Computed properties of CsFeSb (P4/nmm)

CsFeSb was derived from RbMnBi (P4/nmm) by replacing Bi by Sb, then replacing Rb by Cs, then replacing Mn by Fe.

How was it computed?
Structure relaxed by PBEsol in the program GPAW. Also run on that structure: r2SCAN+rVV10 (VASP), TASK (VASP) and LDA (VASP).

Computing times, on virtual CPUs of a shared AMD EPYC server
Method | k-points | One run
PBEsol (GPAW) | 8×8×4 | 4.9 min on 6 CPUs
LDA (VASP) | 8×8×4 | not given
r2SCAN+rVV10 (VASP) | 8×8×4 | not given
TASK (VASP) | 8×8×4 | not given
HSE06 (VASP) | 5×5×3 | not given
One run is the wall time to compute the 6-atom cell from scratch, at fixed geometry with those k-points, plus any analysis of its bands, orbitals and charges, which differs between methods.

The cell's proportions changed by 53% as it relaxed. TASK is a meta-GGA for band gaps, whose exchange depends strongly on the kinetic energy density, with LDA correlation. The density of states is a broadened average over interpolated bands, and can be 20% or more from the value at the Fermi level itself. Bulk CsFeSb was computed with one antiparallel order, which can lower its symmetry. At its relaxed geometry under PBEsol, the parallel order ends about 120 meV per magnetic atom higher, and no other order was tried.

Where are the atoms?
The crystal is tetragonal (P4/nmm). Its primitive cell in POSCAR format:
CsFeSb
1.0
4.1538 0 0
0 4.1538 0
0 0 12.6016
Fe Cs Sb
2 2 2
Direct
0 0 0
0.5 0.5 0
0 0.5 0.2905
0.5 0 0.7094
0 0.5 0.8826
0.5 0 0.1174

What does the calculation predict?
Property | Method and value
Formation energy (eV/atom) | PBEsol gives −0.046
Volume per atom (Å³) | PBEsol gives 36.24
Density of states at E_F (states/eV per atom) | PBEsol gives 1.18, r2SCAN+rVV10 gives 0.62, TASK gives 0.59, LDA gives 1.31

It has no band gap in PBEsol, and the states at the Fermi level are mainly Fe d. Local-orbital LDA in the program SIESTA disagrees on the volume per atom, giving 31.87 Å³. The machine-learned potential SevenNet-l3i5 has no result, as it relaxes the crystal to another structure. PBEsol+DMFT in the program w2dynamics has no result, as it moved more charge than its fixed density allows.